Trigonal Cu2CoO2F from first principles

The starting structure is that of Li2CoO2F (P-3m1), with Li replaced by Cu.

VASP relaxed the atoms and the lattice in PBE+U, with PBE PAW potentials (O, F, Co, Cu), a 520 eV cutoff, Gaussian smearing of 0.05 eV, U = 3.32 eV on Co d and 9×9×2 k-points along the computed cell's own vectors. r2SCAN was run once at that geometry, with no U, from the same starting spins. The spins are collinear and spin–orbit coupling is left out, so no moment has an orbital part. An atom's moment is the part within a sphere round it, so the atoms' moments needn't add up to the cell's. In a test, such moments on V to Ni lay typically 0.2 to 0.4 μB from measured ordered moments. In a test, a search of spin orders like the one below ended with antiparallel spins for three in four known antiferromagnets, and with parallel ones for seven in eight ferromagnets.

Computing times, on virtual CPUs of a shared Intel Xeon server
Method | k-points | Work | Runs | Total CPU time
PBE+U (VASP) | 9×9×2 | 1 cell of 12 atoms, relaxed | 22 | 36 h
r2SCAN (VASP) | 9×9×2 | 1 cell of 12 atoms, fixed geometry | 1 | 4.7 h
A total includes any relaxation, mostly from another method's geometry, and further runs for band edges, spin states, other properties or references, whose cells and meshes can differ.

A machine-learned potential finds that the relaxed structure, once disturbed, distorts and gains about 71 meV per atom or more. In a metal, r2SCAN tends to overstate moments. The PBE+U formation energy is against the pure elements, each relaxed by the same method but with no U on Co. It includes the fitted corrections of Wang et al. (2021) that the Materials Project uses: −0.687 eV for each O, −0.462 eV for each F and −1.638 eV for each Co. In a test on known compounds, such values lay typically 0.05 eV per atom from measured enthalpies, and over 0.18 in one case of ten. It doesn't show whether the crystal is stable against other compounds.

The crystal is trigonal (P-3m1). Its 12-atom cell in JSON:
{"lattice_angstrom": [[3.0511, 0.0, 0.0], [-1.5255, 2.6423, 0.0], [0.0, 0.0, 15.5594]], "species": ["O", "O", "O", "O", "F", "F", "Co", "Co", "Cu", "Cu", "Cu", "Cu"], "fractional": [[0.6667, 0.3333, 0.0823], [0.3333, 0.6667, 0.9177], [0.0, 0.0, 0.2332], [0.0, 0.0, 0.7668], [0.6667, 0.3333, 0.5913], [0.3333, 0.6667, 0.4087], [0.6667, 0.3333, 0.8441], [0.3333, 0.6667, 0.1559], [0.6667, 0.3333, 0.3067], [0.3333, 0.6667, 0.6933], [0.0, 0.0, 0.0], [0.0, 0.0, 0.5]]}

Spin moments in μB, in the same order of atoms:
PBE+U: −0.04 −0.04 −0.03 −0.03 −0.02 −0.02 2.59 2.59 −0.27 −0.27 −0.43 −0.13
r2SCAN: 0.29 0.29 0.25 0.25 0.02 0.02 2.74 2.74 0.33 0.33 0.52 0.13

Property | Method and value
Net spin moment of the 12-atom cell | PBE+U gives 3.98 μB, r2SCAN gives 7.97 μB
Formation energy | PBE+U gives −1.011 eV/atom
Volume | PBE+U gives 10.45 Å³ per atom

In PBE+U the state given has antiparallel spins that don't cancel, and no gap or one of under 0.1 eV. Its spins started with sizes of 4 μB on Co and 1 μB on Cu. The crystal was first relaxed from a start with parallel spins, and two other patterns of signs were then tried at that geometry. The first state is the one given. The nearest other had antiparallel spins that cancel, and lay 13 meV per atom of Co or Cu above it. An order that wasn't tried may lie lower. The same was done from low starting moments on Co, which ended 69 meV per atom higher, with no moment on Co. The relaxation kept the symmetry of the atoms and their starting spins. Any distortions of under 0.02 Å were then averaged out. r2SCAN reached another spin state than PBE+U did.